Trigonal Hf3Nb3Au2 from first principles

Hf3Nb3Au2 was derived from Nb3Au (Pm-3n) by replacing 50% of the Nb by Hf in an ordered pattern.

Method
r2SCAN: meta-GGA DFT, gave the structure
HSE06: hybrid DFT, relaxed for itself
PBEsol: plane-wave DFT, relaxed for itself

Computing times, on virtual CPUs of a shared AMD EPYC server
Method | k-points | One run
r2SCAN | 8×8×8 | 2.3 min on 1 CPU
PBEsol | 8×8×8 | 1.8 min on 1 CPU
r2SCAN+rVV10 | 8×8×8 | 1.7 min on 1 CPU
HSE06 | 7×7×7 | 95 s on 8 CPUs
One run is the wall time to compute the 8-atom cell from scratch, at fixed geometry with those k-points, plus any analysis of its bands, orbitals and charges, which differs between methods.

HSE06 tends to make a metal's bands too wide and its moments too large, so a GGA is often nearer to measurement. The density of states is a broadened average over interpolated bands, and can be 20% or more from the value at the Fermi level itself.

Structure
The crystal is trigonal (R32). Its primitive cell in extended XYZ format, in Å:
8
Lattice="5.3247 -0.0233 -0.0233 -0.0233 5.3247 0.0233 -0.0233 0.0233 5.3247" pbc="T T T"
Hf 1.319 0.037 2.626
Hf 2.676 3.982 0.037
Hf 5.265 2.626 3.982
Nb 3.982 0.049 2.59
Nb 2.711 1.319 0.049
Nb 5.253 2.59 1.319
Au -0.002 5.303 5.303
Au 2.594 2.707 2.707

Stability
At 0 K, r2SCAN finds no imaginary vibration at the zone centre. Its r2SCAN energy of mixing from Nb3Au and Hf3Au in the Pm-3n structure is −55 meV/atom.

Properties
Property | r2SCAN | HSE06 | PBEsol
Formation energy (eV/atom) | −0.269 | −0.230 | −0.276
Volume per atom (Å³) | 18.87 | 18.87 | 18.42
Bulk modulus (GPa) | n/a | 163 | 171
Density of states within 0.4 eV of E_F (states/eV per atom) | 0.64 | 0.47 | 0.70
Shear modulus (GPa) | n/a | 84 | 83
Debye temperature from elasticity (K) | n/a | 313 | 311

It has no band gap in r2SCAN, and the states at the Fermi level are mainly Nb d and Hf d. It has none in HSE06 either.